Relaxed structures: PbTiSb2

One point defect at a time was put into PbTiSb2: Pb vacancy; Ti-on-Pb antisite. The perfect cell has 28 atoms. Its lattice was held, and the atoms relaxed.

A neutral Pb vacancy in PbTiSb2 (R3m), 28-atom cell, relaxed in PBE (VASP):
{"group": "R3", "cell": {"a": 12.257, "c": 23.661}, "sites": [["Pb", "9b", 0.0577, 0.7944, 0.8609], ["Pb", "9b", 0.1466, 0.4102, 0.2022], ["Sb", "3a", 0, 0, 0.0465], ["Sb", "3a", 0, 0, 0.5885], ["Sb", "9b", 0.0327, 0.857, 0.2546], ["Sb", "9b", 0.0477, 0.8064, 0.7205], ["Sb", "9b", 0.1412, 0.4245, 0.0636], ["Sb", "9b", 0.1478, 0.431, 0.581], ["Ti", "3a", 0, 0, 0.7], ["Ti", "9b", 0.0473, 0.8159, 0.3643], ["Ti", "9b", 0.1413, 0.4291, 0.6934]]}

A neutral Ti-on-Pb antisite in PbTiSb2 (R3m), 28-atom cell, spin-polarized, relaxed in PBE (VASP):
{"group": "R3", "cell": {"a": 12.257, "c": 23.661}, "sites": [["Pb", "9b", 0.0601, 0.8136, 0.8623], ["Pb", "9b", 0.146, 0.424, 0.1933], ["Sb", "3a", 0, 0, 0.0716], ["Sb", "3a", 0, 0, 0.5886], ["Sb", "9b", 0.0403, 0.8372, 0.2496], ["Sb", "9b", 0.0579, 0.8159, 0.7249], ["Sb", "9b", 0.1431, 0.4366, 0.0546], ["Sb", "9b", 0.1464, 0.4206, 0.5877], ["Ti", "3a", 0, 0, 0.1906], ["Ti", "3a", 0, 0, 0.7001], ["Ti", "9b", 0.0424, 0.7998, 0.3617], ["Ti", "9b", 0.1408, 0.4343, 0.699]]}
